Relaxed structures: Na3Sb

In Na3Sb, one Na atom in 18 (11-fold site) was replaced by Mg, Zn or Sr. All runs used one cell of 24 atoms, in which the atoms and the lattice relaxed.

Mg substituting for Na (11-fold site) in Na3Sb (P63/mmc), 1 in 18, spin-polarized, relaxed in PBEsol (Quantum ESPRESSO) (doubtful):
{"group": "P31m", "cell": {"a": 9.183, "c": 9.419}, "sites": [["Mg", "1a", 0, 0, 0.0978], ["Na", "1a", 0, 0, 0.4353], ["Na", "2b", "1/3", "2/3", 0.0742], ["Na", "2b", "1/3", "2/3", 0.4155], ["Na", "3c", 0, 0.3309, 0.9153], ["Na", "3c", 0, 0.342, 0.5802], ["Na", "3c", 0, 0.6557, 0.2459], ["Na", "3c", 0, 0.6672, 0.7531], ["Sb", "1a", 0, 0, 0.7832], ["Sb", "2b", "1/3", "2/3", 0.7449], ["Sb", "3c", 0, 0.3154, 0.2437]]}

Zn substituting for Na (11-fold site) in Na3Sb (P63/mmc), 1 in 18, relaxed in PBEsol (Quantum ESPRESSO):
24
Lattice="-7.9029 4.5627 -0.3073 -7.9837 -4.7026 -0.1536 0.2712 -0.1566 9.3116" pbc="T T T"
Na -10.407 -2.528 0.279
Na -8.393 0.96 0.279
Na -12.769 1.161 0.505
Na -7.802 4.403 1.657
Na -5.11 -0.059 1.811
Sb -13.028 -1.665 1.996
Sb -7.764 -1.729 2.03
Sb -10.451 2.798 1.996
Na -10.432 -0.189 2.848
Na -7.622 1.57 3.492
Na -2.567 1.201 3.645
Na -5.399 -3.094 3.851
Na -13.098 -1.705 5.09
Na -2.549 -1.684 5.398
Na -8.022 -1.58 5.548
Sb -7.894 1.568 6.603
Na -7.936 -4.63 6.711
Na -5.337 -0.13 6.711
Sb -2.7 1.438 6.756
Sb -5.218 -3.199 7.047
Na -10.434 -0.187 6.993
Na -5.33 2.757 8.39
Na -2.448 -1.377 8.543
Zn -7.099 -2.113 8.676

Sr substituting for Na (11-fold site) in Na3Sb (P63/mmc), 1 in 18, relaxed in PBEsol (Quantum ESPRESSO):
{"group": "P31m", "cell": {"a": 9.252, "c": 9.641}, "sites": [["Na", "1a", 0, 0, 0.4353], ["Na", "2b", "1/3", "2/3", 0.0776], ["Na", "2b", "1/3", "2/3", 0.4192], ["Na", "3c", 0, 0.3379, 0.5788], ["Na", "3c", 0, 0.3503, 0.9098], ["Na", "3c", 0, 0.6548, 0.2666], ["Na", "3c", 0, 0.6694, 0.7472], ["Sb", "1a", 0, 0, 0.754], ["Sb", "2b", "1/3", "2/3", 0.745], ["Sb", "3c", 0, 0.3236, 0.2444], ["Sr", "1a", 0, 0, 0.0867]]}
